Magnetic moments of Ba3CrNiO6 (R-3c)

The starting structure is that of Ca3MnNiO6 (R-3c), with Mn replaced by Cr, and Ca replaced by Ba.

Method
VASP relaxed the atoms and the lattice in PBE+U, with PBE PAW potentials (O, Cr_pv, Ni_pv, Ba_sv_GW), a 520 eV cutoff, Gaussian smearing of 0.05 eV, U = 3.7 eV on Cr d, U = 6.2 eV on Ni d and 3×3×3 k-points along the computed cell's own vectors. r2SCAN was run once at that geometry, with no U, from the same starting spins. Its potential for Cr has the 3p shell in the core. The spins are collinear and spin–orbit coupling is left out, so no moment has an orbital part. An atom's moment is the part within a sphere round it, so the atoms' moments needn't add up to the cell's. In a test, such moments on V to Ni lay typically 0.2 to 0.4 μB from measured ordered moments. In a test, a search of spin orders like the one below ended with antiparallel spins for three in four known antiferromagnets, and with parallel ones for seven in eight ferromagnets.

Computing times, on virtual CPUs of a shared server
Method | k-points | Work | Runs | Total CPU time
PBE+U (VASP) | 3×3×3 | 1 cell of 22 atoms, relaxed | 12 | 4.6 h
r2SCAN (VASP) | 3×3×3 | 1 cell of 22 atoms, fixed geometry | 1 | 37 min
A total includes any relaxation, mostly from another method's geometry, and further runs for band edges, spin states, other properties or references, whose cells and meshes can differ.

The PBE+U formation energy is against the pure elements, each relaxed by the same method but with no U on Cr or Ni. It includes the fitted corrections of Wang et al. (2021) that the Materials Project uses: −0.687 eV for each O, −1.999 eV for each Cr and −2.541 eV for each Ni. In a test on known compounds, such values lay typically 0.05 eV per atom from measured enthalpies, and over 0.18 in one case of ten. It doesn't show whether the crystal is stable against other compounds.

Results
Property | Method and value
Net spin moment of the 22-atom cell | PBE+U gives 0.00 μB, r2SCAN gives 0.00 μB
Formation energy | PBE+U gives −2.448 eV/atom
Volume | PBE+U gives 15.22 Å³ per atom

In PBE+U the state given has antiparallel spins that cancel, and a gap at the computed k-points. Its spins started with sizes of 4 μB on Cr and 1 μB on Ni. The crystal was first relaxed from a start with parallel spins, and two other patterns of signs were then tried at that geometry. The lower lay 87 meV per atom of Cr or Ni below the first state, so it was relaxed in its turn and is the one given. The first had parallel spins, with a net moment of 8.00 μB for this cell. An order that wasn't tried may lie lower. The relaxation kept the symmetry of the atoms and their starting spins. Any distortions of under 0.02 Å were then averaged out.

Structure
The crystal is trigonal (R-3c). Its 22-atom cell in POSCAR format:
Ba3CrNiO6
1.0
5.1069 2.9485 3.706
-5.1069 2.9485 3.706
0 -5.8969 3.706
O Cr Ni Ba
12 2 2 6
Direct
0.2276 0.4138 0.5294
0.7724 0.5862 0.4706
0.5862 0.4706 0.7724
0.4706 0.7724 0.5862
0.0294 0.9138 0.7276
0.9138 0.7276 0.0294
0.2724 0.9706 0.0862
0.0862 0.2724 0.9706
0.9706 0.0862 0.2724
0.5294 0.2276 0.4138
0.4138 0.5294 0.2276
0.7276 0.0294 0.9138
0.5 0.5 0.5
0 0 0
0.75 0.75 0.75
0.25 0.25 0.25
0.6108 0.8892 0.25
0.1108 0.75 0.3892
0.75 0.3892 0.1108
0.3892 0.1108 0.75
0.8892 0.25 0.6108
0.25 0.6108 0.8892

Spin moments in μB, in the same order of atoms:
PBE+U: −0.05 −0.05 −0.05 −0.05 −0.05 −0.05 −0.05 −0.05 −0.05 −0.05 −0.05 −0.05 2.06 2.06 −1.76 −1.76 0.00 0.00 0.00 0.00 0.00 0.00
r2SCAN: −0.10 −0.10 −0.10 −0.10 −0.10 −0.10 −0.10 −0.10 −0.10 −0.10 −0.10 −0.10 2.23 2.23 −1.65 −1.65 0.00 0.00 0.00 0.00 0.00 0.00